Crystal record: MoCoRhCu (I-4m2)

MoCoRhCu was modelled from MoCoNiCu (I-4m2; itself made from Co3Cu by substitution) by replacing Ni by Rh.

We optimised the atoms and lattice with plane-wave PBEsol, keeping the symmetry. For comparison we relaxed it with the machine-learned potential PET-OMat-S.

Computing times, on virtual CPUs of a shared Intel Xeon (Granite Rapids) server
Method | k-points | One run
PBEsol | 14×14×14 | 2.8 min on 1 CPU
PET-OMat-S | n/a | under 1 s on 1 CPU
One run is the wall time to compute the 4-atom cell from scratch, at fixed geometry with those k-points, plus any analysis of its bands, orbitals and charges, which differs between methods.

The properties listed below are for a state with no moment on Co. The plasma energy is the unscreened one, from the bands' slopes on the Fermi surface, which was sampled on a fine grid of its own, and not on the k-mesh. It is not the plasmon's energy, which is shifted by transitions between bands. Among metals that have been measured, Drude fits to optical data mostly come within 10% of such values for simple and noble metals. They are up to about 40% lower for transition metals and their compounds, and lower still for strongly correlated ones. The mean over directions is a root mean square, and can be far from the value in any one direction: here the values in the basal plane and along c differ by a factor of up to 1.6. The product ρλ of resistivity and mean free path follows from the Fermi surface alone, which was sampled on a fine grid of its own, and not on the k-mesh. It assumes one mean free path λ for all electrons, and gives neither ρ nor λ by itself. The smaller it is, the less resistivity a thin film's or wire's surfaces add. As a guide to real films it is rough: among metals that have been measured, fits to resistivity against thickness match it for some, and are larger for most, at times tenfold. The mean over directions is a harmonic one, and can be far from the value in any one direction: here the values in the basal plane and along c differ by a factor of up to 2.4.

data_MoCoRhCu
_symmetry_space_group_name_H-M 'I-4m2'
_symmetry_Int_Tables_number 119
_cell_length_a 3.64
_cell_length_b 3.64
_cell_length_c 7.547
_cell_angle_alpha 90
_cell_angle_beta 90
_cell_angle_gamma 90
loop_
_atom_site_label
_atom_site_fract_x
_atom_site_fract_y
_atom_site_fract_z
Co1 0 0 0.5
Rh1 0 0.5 0.25
Cu1 0 0 0
Mo1 0.5 0 0.25

Method | Formation energy (eV/atom) | Volume per atom (Å³) | Drude plasma energy (mean over directions), in eV | Resistivity times mean free path, ρλ (mean over directions), in 10⁻¹⁶ Ω m²
PBEsol | 0.063 | 12.50 | 4.58 | 9.1
PET-OMat-S | 0.084 | 12.95 | n/a | n/a

It has no band gap in PBEsol, and the states at the Fermi level are mainly Co d and Mo d.

At 0 K, PBEsol finds no imaginary vibration in a supercell of 108 atoms. In PBEsol it is unstable against its elements.